Relaxed structures: TaW2Mo2

Films of TaW2Mo2 with (100) faces were cut to different thicknesses. Each has the bulk's composition, and bare surfaces. Indices refer to the conventional cell of the ordered crystal (C2/m). The in-plane lattice was held at the bulk's, and all atoms relaxed.

TaW2Mo2 (C2/m), relaxed in PBEsol (GPAW):
{"group": "C2/m", "cell": {"a": 13.06, "b": 4.464, "c": 2.751, "beta": 98.16}, "sites": [["Mo", "4i", 0.1018, 0, 0.4028], ["Ta", "2b", 0, 0.5, 0], ["W", "4i", 0.2009, 0.5, 0.7933]]}

The (100) surface of TaW2Mo2 (C2/m), 6.5 Å film, relaxed in r2SCAN (VASP):
5
Lattice="4.4923 0 0 0 2.7712 0 0 0 18.1943" pbc="T T F"
W 0 2.768 6.639
Mo 2.246 0.874 7.755
Ta 0 1.837 9.097
Mo 2.246 0.029 10.439
W 0 0.906 11.555

The (100) surface of TaW2Mo2 (C2/m), 6.5 Å film, relaxed in PBEsol (GPAW):
5
Lattice="4.4644 0 0 0 2.751 0 0 0 18.1943" pbc="T T F"
W 0 2.737 6.649
Mo 2.232 0.856 7.752
Ta 0 1.824 9.097
Mo 2.232 0.041 10.442
W 0 0.91 11.546

The (100) surface of TaW2Mo2 (C2/m), 12.9 Å film, relaxed in r2SCAN (VASP):
10
Lattice="4.4923 0 0 0 2.7712 0 0 0 24.6604" pbc="T T F"
W 0 2.74 6.631
Mo 2.246 0.9 7.722
Ta 0 1.858 9.076
Mo 2.246 2.77 10.406
W 0 0.896 11.697
W 2.246 1.845 12.963
Mo 0 2.742 14.254
Ta 2.246 0.883 15.584
Mo 0 1.841 16.938
W 2.246 0 18.029

The (100) surface of TaW2Mo2 (C2/m), 12.9 Å film, relaxed in PBEsol (GPAW):
10
Lattice="4.4644 0 0 0 2.751 0 0 0 24.6604" pbc="T T F"
W 0 2.722 6.667
Mo 2.232 0.897 7.753
Ta 0 1.839 9.103
Mo 2.232 2.747 10.419
W 0 0.892 11.701
W 2.232 1.829 12.959
Mo 0 2.725 14.242
Ta 2.232 0.882 15.558
Mo 0 1.824 16.908
W 2.232 2.75 17.993

The (100) surface of TaW2Mo2 (C2/m), 19.4 Å film, relaxed in r2SCAN (VASP):
15
Lattice="4.4923 0 0 0 2.7712 0 0 0 31.1265" pbc="T T F"
W 0 2.749 6.612
Mo 2.246 0.901 7.704
Ta 0 1.864 9.055
Mo 2.246 0.006 10.386
W 0 0.895 11.678
W 2.246 1.853 12.95
Mo 0 2.75 14.235
Ta 2.246 0.903 15.563
Mo 0 1.828 16.891
W 2.246 2.725 18.176
W 0 0.912 19.448
Mo 2.246 1.801 20.741
Ta 0 2.714 22.071
Mo 2.246 0.906 23.423
W 0 1.829 24.515

The (100) surface of TaW2Mo2 (C2/m), 19.4 Å film, relaxed in PBEsol (GPAW):
15
Lattice="4.4644 0 0 0 2.751 0 0 0 31.1265" pbc="T T F"
W 0 2.731 6.669
Mo 2.232 0.898 7.755
Ta 0 1.846 9.104
Mo 2.232 0.004 10.419
W 0 0.892 11.705
W 2.232 1.838 12.968
Mo 0 2.733 14.246
Ta 2.232 0.897 15.563
Mo 0 1.811 16.881
W 2.232 2.707 18.159
W 0 0.902 19.422
Mo 2.232 1.79 20.707
Ta 0 2.699 22.022
Mo 2.232 0.896 23.371
W 0 1.814 24.457
